Relaxed structures: WRu2Ni

One point defect at a time was put into WRu2Ni: Ni vacancy; Ni-on-W antisite; N interstitial. The perfect cell has 32 atoms. Its lattice was held, and the atoms relaxed.

WRu2Ni (P4/mmm), relaxed in r2SCAN+rVV10:
{"group": "P4/mmm", "cell": {"a": 3.808, "c": 3.637}, "sites": [["Ni", "1c", 0.5, 0.5, 0], ["Ru", "2e", 0, 0.5, 0.5], ["W", "1a", 0, 0, 0]]}

A neutral Ni vacancy in WRu2Ni (P4/mmm), 32-atom cell, relaxed in r2SCAN:
{"group": "I4/mmm", "cell": {"a": 7.638, "c": 14.583}, "sites": [["Ni", "2a", 0, 0, 0], ["Ni", "4c", 0, 0.5, 0], ["Ni", "4d", 0, 0.5, 0.25], ["Ni", "4e", 0, 0, 0.2509], ["Ru", "16n", 0, 0.2495, 0.3753], ["Ru", "16n", 0, 0.2497, 0.1249], ["W", "8f", 0.25, 0.25, 0.25], ["W", "8h", 0.2466, 0.2466, 0.5]]}

A neutral Ni vacancy in WRu2Ni (P4/mmm), 32-atom cell, relaxed in PBEsol:
{"group": "I4/mmm", "cell": {"a": 7.595, "c": 14.58}, "sites": [["Ni", "2b", 0, 0, 0.5], ["Ni", "4c", 0, 0.5, 0], ["Ni", "4d", 0, 0.5, 0.25], ["Ni", "4e", 0, 0, 0.2491], ["Ru", "16n", 0, 0.2494, 0.1247], ["Ru", "16n", 0, 0.2497, 0.3752], ["W", "8f", 0.25, 0.25, 0.25], ["W", "8h", 0.2467, 0.2467, 0]]}

A neutral Ni vacancy in WRu2Ni (P4/mmm), 32-atom cell, relaxed in r2SCAN+rVV10:
{"group": "I4/mmm", "cell": {"a": 7.616, "c": 14.548}, "sites": [["Ni", "2b", 0, 0, 0.5], ["Ni", "4c", 0, 0.5, 0], ["Ni", "4d", 0, 0.5, 0.25], ["Ni", "4e", 0, 0, 0.2492], ["Ru", "16n", 0, 0.2495, 0.1247], ["Ru", "16n", 0, 0.2497, 0.3751], ["W", "8f", 0.25, 0.25, 0.25], ["W", "8h", 0.2465, 0.2465, 0]]}

A neutral Ni-on-W antisite in WRu2Ni (P4/mmm), 32-atom cell, relaxed in r2SCAN:
{"group": "I4/mmm", "cell": {"a": 7.638, "c": 14.583}, "sites": [["Ni", "2a", 0, 0, 0], ["Ni", "8f", 0.25, 0.25, 0.25], ["Ni", "8h", 0.2493, 0.2493, 0], ["Ru", "16n", 0, 0.2488, 0.1248], ["Ru", "16n", 0, 0.2496, 0.3756], ["W", "2b", 0, 0, 0.5], ["W", "4c", 0, 0.5, 0], ["W", "4d", 0, 0.5, 0.25], ["W", "4e", 0, 0, 0.2497]]}

A neutral Ni-on-W antisite in WRu2Ni (P4/mmm), 32-atom cell, relaxed in PBEsol:
{"group": "I4/mmm", "cell": {"a": 7.595, "c": 14.58}, "sites": [["Ni", "2a", 0, 0, 0], ["Ni", "8f", 0.25, 0.25, 0.25], ["Ni", "8h", 0.2495, 0.2495, 0], ["Ru", "16n", 0, 0.2486, 0.1246], ["Ru", "16n", 0, 0.2498, 0.3755], ["W", "2b", 0, 0, 0.5], ["W", "4c", 0, 0.5, 0], ["W", "4d", 0, 0.5, 0.25], ["W", "4e", 0, 0, 0.2497]]}

A neutral Ni-on-W antisite in WRu2Ni (P4/mmm), 32-atom cell, relaxed in r2SCAN+rVV10:
{"group": "I4/mmm", "cell": {"a": 7.616, "c": 14.548}, "sites": [["Ni", "2a", 0, 0, 0], ["Ni", "8f", 0.25, 0.25, 0.25], ["Ni", "8h", 0.2493, 0.2493, 0], ["Ru", "16n", 0, 0.2486, 0.1247], ["Ru", "16n", 0, 0.2497, 0.3756], ["W", "2b", 0, 0, 0.5], ["W", "4c", 0, 0.5, 0], ["W", "4d", 0, 0.5, 0.25], ["W", "4e", 0, 0, 0.2497]]}

A neutral N interstitial in WRu2Ni (P4/mmm), 32-atom cell, relaxed in r2SCAN:
{"group": "Immm", "cell": {"a": 7.638, "b": 7.638, "c": 14.583}, "sites": [["N", "2d", 0, 0.5, 0], ["Ni", "4e", 0.2487, 0.5, 0.5], ["Ni", "4f", 0.2439, 0, 0.5], ["Ni", "8m", 0.2476, 0, 0.25], ["Ru", "4i", 0, 0, 0.1262], ["Ru", "4i", 0, 0, 0.3773], ["Ru", "4j", 0, 0.5, 0.1374], ["Ru", "4j", 0, 0.5, 0.3734], ["Ru", "16o", 0.2476, 0.2516, 0.374], ["W", "4g", 0, 0.234, 0], ["W", "4h", 0, 0.2505, 0.5], ["W", "8l", 0, 0.2483, 0.2503]]}

A neutral N interstitial in WRu2Ni (P4/mmm), 32-atom cell, relaxed in PBEsol:
{"group": "Immm", "cell": {"a": 7.595, "b": 7.595, "c": 14.58}, "sites": [["N", "2d", 0, 0.5, 0], ["Ni", "4e", 0.2487, 0.5, 0.5], ["Ni", "4f", 0.2436, 0, 0.5], ["Ni", "8m", 0.2481, 0, 0.25], ["Ru", "4i", 0, 0, 0.1264], ["Ru", "4i", 0, 0, 0.3769], ["Ru", "4j", 0, 0.5, 0.1364], ["Ru", "4j", 0, 0.5, 0.3736], ["Ru", "16o", 0.2477, 0.2516, 0.3739], ["W", "4g", 0, 0.2337, 0], ["W", "4h", 0, 0.2505, 0.5], ["W", "8l", 0, 0.2483, 0.2503]]}

A neutral N interstitial in WRu2Ni (P4/mmm), 32-atom cell, relaxed in r2SCAN+rVV10:
{"group": "Immm", "cell": {"a": 7.616, "b": 7.616, "c": 14.548}, "sites": [["N", "2d", 0, 0.5, 0], ["Ni", "4e", 0.2486, 0.5, 0.5], ["Ni", "4f", 0.2438, 0, 0.5], ["Ni", "8m", 0.2477, 0, 0.25], ["Ru", "4i", 0, 0, 0.1263], ["Ru", "4i", 0, 0, 0.3772], ["Ru", "4j", 0, 0.5, 0.1374], ["Ru", "4j", 0, 0.5, 0.3734], ["Ru", "16o", 0.2478, 0.2515, 0.374], ["W", "4g", 0, 0.2339, 0], ["W", "4h", 0, 0.2506, 0.5], ["W", "8l", 0, 0.2481, 0.2503]]}
